Relaxed structures: Ga2NP

Hydrostatic pressure was applied to Ga2NP. The atoms and the lattice relaxed at each pressure.

Ga2NP (P-3m1), unstable to distortion according to a learned potential, relaxed in rVV10:
{"group": "P-3m1", "cell": {"a": 3.265, "c": 15.803}, "sites": [["Ga", "2c", 0, 0, 0.0784], ["Ga", "2c", 0, 0, 0.3881], ["N", "2d", "1/3", "2/3", 0.6116], ["P", "2d", "1/3", "2/3", 0.176]]}

Ga2NP (P-3m1), at 1.5 GPa, relaxed in rVV10:
{"group": "P-3m1", "cell": {"a": 3.251, "c": 15.279}, "sites": [["Ga", "2c", 0, 0, 0.0807], ["Ga", "2c", 0, 0, 0.3893], ["N", "2d", "1/3", "2/3", 0.61], ["P", "2d", "1/3", "2/3", 0.1815]]}

Ga2NP (P-3m1), at 3 GPa, relaxed in rVV10:
{"group": "P-3m1", "cell": {"a": 3.241, "c": 14.912}, "sites": [["Ga", "2c", 0, 0, 0.0823], ["Ga", "2c", 0, 0, 0.3902], ["N", "2d", "1/3", "2/3", 0.6087], ["P", "2d", "1/3", "2/3", 0.1853]]}

Ga2NP (P-3m1), at 4.5 GPa, relaxed in rVV10:
{"group": "P-3m1", "cell": {"a": 3.23, "c": 14.626}, "sites": [["Ga", "2c", 0, 0, 0.0834], ["Ga", "2c", 0, 0, 0.3907], ["N", "2d", "1/3", "2/3", 0.6077], ["P", "2d", "1/3", "2/3", 0.1882]]}
